Relaxed structures: NbMo3S8

In NbMo3S8, one Mo atom in 6 (site 1 of 3) was replaced by V, Fe or In. All runs used one cell of 24 atoms, in which the atoms and the lattice relaxed.

NbMo3S8 (Pmm2), relaxed in PBE+D3(BJ) (VASP):
{"group": "Pmm2", "cell": {"a": 3.191, "b": 11.913, "c": 5.529}, "sites": [["Mo", "1a", 0, 0, 0.3333], ["Mo", "1c", 0.5, 0, 0.8333], ["Mo", "1d", 0.5, 0.5, 0.1647], ["Nb", "1b", 0, 0.5, 0.6694], ["S", "2g", 0, 0.1299, 0.6667], ["S", "2g", 0, 0.3694, 0.3288], ["S", "2h", 0.5, 0.13, 0.1665], ["S", "2h", 0.5, 0.3671, 0.8377]]}

V substituting for Mo (site 1 of 3) in NbMo3S8 (Pmm2), 1 in 6, relaxed in PBE+D3(BJ) (VASP):
{"group": "Amm2", "cell": {"a": 11.841, "b": 6.384, "c": 11.062}, "sites": [["Mo", "2a", 0, 0, 0.8334], ["Mo", "2b", 0.5, 0, 0.1676], ["Mo", "2b", 0.5, 0, 0.6673], ["Mo", "4d", 0, 0.2497, 0.5836], ["Nb", "4e", 0.5, 0.2497, 0.4151], ["S", "4c", 0.1275, 0, 0.1701], ["S", "4c", 0.1303, 0, 0.6669], ["S", "4c", 0.3662, 0, 0.8309], ["S", "4c", 0.3662, 0, 0.3309], ["S", "8f", 0.1275, 0.2451, 0.4153], ["S", "8f", 0.3684, 0.2498, 0.0854], ["V", "2a", 0, 0, 0.3337]]}

Fe substituting for Mo (site 1 of 3) in NbMo3S8 (Pmm2), 1 in 6, spin-polarized, relaxed in PBE+D3(BJ) (VASP):
{"group": "Amm2", "cell": {"a": 11.792, "b": 6.378, "c": 11.049}, "sites": [["Fe", "2a", 0, 0, 0.3329], ["Mo", "2a", 0, 0, 0.8313], ["Mo", "2b", 0.5, 0, 0.1681], ["Mo", "2b", 0.5, 0, 0.668], ["Mo", "4d", 0, 0.2477, 0.5837], ["Nb", "4e", 0.5, 0.25, 0.9159], ["S", "4c", 0.126, 0, 0.1728], ["S", "4c", 0.1326, 0, 0.6662], ["S", "4c", 0.3655, 0, 0.8318], ["S", "4c", 0.3662, 0, 0.3317], ["S", "8f", 0.1259, 0.2401, 0.4129], ["S", "8f", 0.3679, 0.2496, 0.086]]}

In substituting for Mo (site 1 of 3) in NbMo3S8 (Pmm2), 1 in 6, relaxed in PBE+D3(BJ) (VASP):
{"group": "Amm2", "cell": {"a": 11.848, "b": 6.52, "c": 11.302}, "sites": [["In", "2a", 0, 0, 0.3333], ["Mo", "2a", 0, 0, 0.8367], ["Mo", "2b", 0.5, 0, 0.1678], ["Mo", "2b", 0.5, 0, 0.6679], ["Mo", "4d", 0, 0.2451, 0.0817], ["Nb", "4e", 0.5, 0.25, 0.9151], ["S", "4c", 0.1272, 0, 0.6667], ["S", "4c", 0.1346, 0, 0.1556], ["S", "4c", 0.3682, 0, 0.331], ["S", "4c", 0.3685, 0, 0.8308], ["S", "8f", 0.1345, 0.2335, 0.9222], ["S", "8f", 0.3709, 0.2499, 0.5859]]}
